Computed properties of PbGe2Si5 (P3m1)

This crystal was derived from SnGe2Si5 (P3m1; itself made from Si by substitution) by replacing Sn by Pb.

How was it computed?
r2SCAN: meta-GGA DFT (our DFT code), gave the structure
HSE06: hybrid DFT (our DFT code), relaxed for itself
PBEsol: plane-wave DFT (our DFT code), relaxed for itself

Computing times, on virtual CPUs of a shared AMD EPYC server
Method | k-points | One run
r2SCAN (our DFT code) | 11×11×3 | 46 s on 1 CPU
PBEsol (our DFT code) | 11×11×3 | 36 s on 1 CPU
SCAN (GPAW) | 11×11×3 | not given
MS1 (VASP) | 11×11×3 | not given
HSE06 (our DFT code) | 9×9×3 | 58 s on 4 CPUs
One run is the wall time to compute the 8-atom cell from scratch, at fixed geometry with those k-points, plus any analysis of its bands, orbitals and charges, which differs between methods.

A machine-learned potential finds that this structure, once disturbed, distorts and gains at least 19 meV per atom. HSE06 tends to make a metal's bands too wide and its moments too large, so a GGA is often nearer to measurement. The density of states is a broadened average over interpolated bands, and can be 20% or more from the value at the Fermi level itself.

Where are the atoms?
data_PbGe2Si5
_symmetry_space_group_name_H-M 'P3m1'
_symmetry_Int_Tables_number 156
_cell_length_a 3.972
_cell_length_b 3.972
_cell_length_c 13.361
_cell_angle_alpha 90
_cell_angle_beta 90
_cell_angle_gamma 120
loop_
_atom_site_label
_atom_site_fract_x
_atom_site_fract_y
_atom_site_fract_z
Si1 0 0 0.0147
Si2 0 0 0.5479
Si3 0.3333 0.6667 0.7815
Si4 0 0 0.7258
Si5 0.3333 0.6667 0.9595
Ge1 0 0 0.1937
Ge2 0.3333 0.6667 0.4901
Pb1 0.3333 0.6667 0.2868

What does the calculation predict?
Property | Method and value
Formation energy (eV/atom) | r2SCAN gives 0.169, HSE06 gives 0.183, PBEsol gives 0.168
Volume per atom (Å³) | r2SCAN gives 22.81, HSE06 gives 22.75, PBEsol gives 22.64
Bulk modulus (GPa) | HSE06 gives 76, PBEsol gives 72
Density of states at E_F (states/eV per atom) | r2SCAN gives 0.18, HSE06 gives 0.14, PBEsol gives 0.21

It has no band gap in r2SCAN. It has none in HSE06 either. The tight-binding model GFN1-xTB has no result, as it failed a test of convergence.

What is known of its stability?
At 0 K, r2SCAN finds no imaginary vibration at the zone centre, though the machine-learned potential PET-OMat-S finds a vibration that is very soft or unstable. In r2SCAN it is unstable against its elements.